Relaxed structures from a DFT study of Ga on Ba's site in BaTiO3 (P4mm)

They can include metastable forms and reference structures, such as a clean host or a free molecule. Learned potentials proposed many of the starting structures, and made any amorphous part.

A periodic cell (Ba11GaO36Ti12, charge +1), relaxed in DD-RSH-CAM:
60
Lattice="-3.972 -7.944 -4.1134 3.972 -7.944 4.1134 -7.944 3.972 4.1134" pbc="T T T"
Ti -5.871 -6.024 -2.204
O -1.957 -11.955 -1.982
O -3.958 -9.956 -1.982
O -5.98 -7.931 -1.981
O -1.951 -7.947 -1.99
O -7.986 -5.934 -1.98
O -3.96 -5.928 -1.987
O -1.953 -3.927 -1.993
Ba -3.974 -7.941 -0.059
Ba -7.961 -3.983 -0.036
Ba -3.995 -3.984 -0.039
O -1.984 -5.973 0.145
O -5.966 -1.967 0.148
O -2.024 -2.019 0.138
O -2.031 -13.856 0.172
O -5.967 -9.94 0.226
O -1.996 -9.924 0.174
O -9.891 -6.009 0.164
O -5.967 -5.979 0.166
Ti -1.993 -9.963 1.947
Ti -2.04 -5.99 1.919
Ti -10.015 -5.894 1.901
Ti -6.04 -5.944 1.936
Ti -9.962 -2.064 1.904
Ti -5.999 -2 1.921
Ti -1.961 -1.948 1.875
Ti -5.885 -9.846 1.998
Ti 1.894 -5.872 1.971
O -1.971 -11.874 2.133
O -3.995 -9.953 2.134
O 0.03 -9.887 2.115
O -5.985 -7.971 2.142
O -1.988 -7.938 2.129
O -7.908 -5.958 2.128
O -3.947 -5.967 2.105
O 0.041 -5.996 2.117
O -5.951 -3.971 2.097
O -1.969 -3.981 2.102
O -7.92 -1.988 2.123
O -3.971 -1.971 2.1
O -5.992 0.025 2.125
O -6.111 -11.919 2.287
O -7.931 -10.086 2.282
O 2.146 -7.938 2.273
Ba -3.953 -3.952 3.855
Ba -7.969 -7.971 4.085
Ba -3.96 -7.916 4.09
Ba 0.033 -7.945 4.078
Ba -7.952 -3.972 4.074
Ba -0.019 -3.967 4.078
Ba -7.969 0.025 4.078
Ba -3.97 -0.026 4.078
O -5.905 -9.886 4.278
O -5.935 -5.93 4.291
O -1.993 -5.936 4.312
O -5.936 -2.004 4.298
Ti -6.035 -6.048 6.078
Ti -1.891 -6.038 6.095
O -3.977 -5.802 6.38
Ga -3.974 -3.976 6.842

A periodic cell (Ba11GaO36Ti12, charge -1), relaxed in DD-RSH-CAM:
60
Lattice="-3.972 -7.944 -4.1134 3.972 -7.944 4.1134 -7.944 3.972 4.1134" pbc="T T T"
Ti -5.996 -5.974 -2.192
O -1.975 -11.953 -1.988
O -3.94 -9.963 -1.952
O -5.983 -7.943 -1.953
O -1.943 -7.949 -1.955
O -7.895 -5.949 -1.983
O -3.939 -5.913 -1.953
O -1.967 -3.972 -1.989
Ba -0.039 -11.915 -0.034
Ba -4.01 -7.931 -0.031
Ba -0.028 -7.928 -0.022
Ba -7.987 -3.97 -0.041
Ba -4.004 -3.962 -0.015
O -2.022 -13.862 0.151
O -5.952 -9.913 0.189
O -1.991 -9.922 0.174
O -9.894 -5.985 0.156
O -5.955 -5.953 0.182
O -1.985 -5.958 0.17
O -5.948 -1.982 0.162
O -2.017 -2.018 0.151
Ti -10.041 -5.872 1.917
Ti -10.042 -1.995 1.914
Ti -2.018 -1.927 1.918
Ti -6.025 -9.942 1.974
Ti -2.05 -9.923 1.961
Ti -6.037 -5.964 1.969
Ti -2.047 -5.933 1.958
Ti -6.023 -1.985 1.957
O -5.928 -11.907 2.099
O -1.968 -11.905 2.132
O -7.904 -9.931 2.118
O -3.931 -9.925 2.138
O 0.051 -9.921 2.124
O -1.965 -7.953 2.138
O 2.038 -7.97 2.142
O -5.949 -7.929 2.145
O -3.919 -5.956 2.137
O 0.052 -5.976 2.124
O -7.896 -5.947 2.131
O -5.937 -3.958 2.137
O -1.957 -3.995 2.133
O -7.883 -1.984 2.122
O -3.915 -1.981 2.131
O -5.936 0.009 2.134
Ba -3.988 -7.933 4.088
Ba -0.01 -7.933 4.081
Ba -3.988 -3.953 4.066
Ba -0.031 -3.958 4.093
Ba -7.978 0.03 4.07
Ba -3.995 0.008 4.085
O -5.922 -9.885 4.264
O -1.968 -5.955 4.279
O -5.954 -5.947 4.269
O -5.953 -1.986 4.271
Ti -6.019 -5.951 6.063
Ti -2.043 -5.949 6.073
Ti -6.02 -1.933 6.067
O -3.92 -5.964 6.212
Ga -4.114 -3.95 7.789

A periodic cell (Ba11GaO36Ti12, net moment 1 μB), relaxed in DD-RSH-CAM:
60
Lattice="-3.972 -7.944 -4.1134 3.972 -7.944 4.1134 -7.944 3.972 4.1134" pbc="T T T"
Ti -5.897 -6.029 -2.209
O -1.961 -11.952 -1.988
O -3.956 -9.969 -1.966
O -5.994 -7.928 -1.966
O -1.945 -7.946 -1.967
O -7.975 -5.936 -1.989
O -3.963 -5.916 -1.968
O -1.957 -3.931 -1.999
Ba -3.986 -7.946 -0.06
Ba -7.974 -3.989 -0.045
Ba -3.992 -3.983 -0.031
O -2.027 -2.027 0.142
O -2.029 -13.855 0.16
O -5.962 -9.929 0.203
O -1.993 -9.927 0.175
O -9.89 -6.003 0.157
O -5.965 -5.97 0.176
O -1.987 -5.966 0.161
O -5.962 -1.977 0.153
Ti -6.029 -5.971 1.95
Ti -2.036 -5.981 1.937
Ti -10.019 -5.9 1.9
Ti -9.976 -2.05 1.902
Ti -5.991 -2.014 1.934
Ti -1.974 -1.964 1.887
Ti -2.012 -9.963 1.951
Ti -5.942 -9.903 1.974
O -1.971 -11.875 2.131
O -3.981 -9.947 2.129
O 0.038 -9.896 2.112
O -5.977 -7.959 2.137
O -1.985 -7.934 2.13
O -7.906 -5.954 2.129
O -3.943 -5.963 2.117
O 0.047 -5.987 2.115
O -5.95 -3.958 2.109
O -1.971 -3.972 2.115
O -7.922 -1.988 2.119
O -3.966 -1.971 2.109
O -5.983 0.035 2.118
O -6.07 -11.906 2.203
O -7.925 -10.049 2.201
Ba -3.964 -3.96 3.97
Ba -7.967 -7.977 4.074
Ba -3.966 -7.935 4.084
Ba 0.033 -7.949 4.068
Ba -7.955 -3.971 4.077
Ba -0.015 -3.975 4.075
Ba -7.967 0.024 4.064
Ba -3.981 -0.011 4.072
O -5.907 -9.885 4.272
O -5.942 -5.944 4.273
O -1.983 -5.946 4.285
O -5.945 -1.992 4.276
Ti -6.01 -6.014 6.061
Ti -1.932 -6.007 6.07
Ti -6.018 -1.934 6.064
O -3.962 -5.824 6.309
O -5.817 -3.967 6.314
Ga -3.989 -3.988 7.188
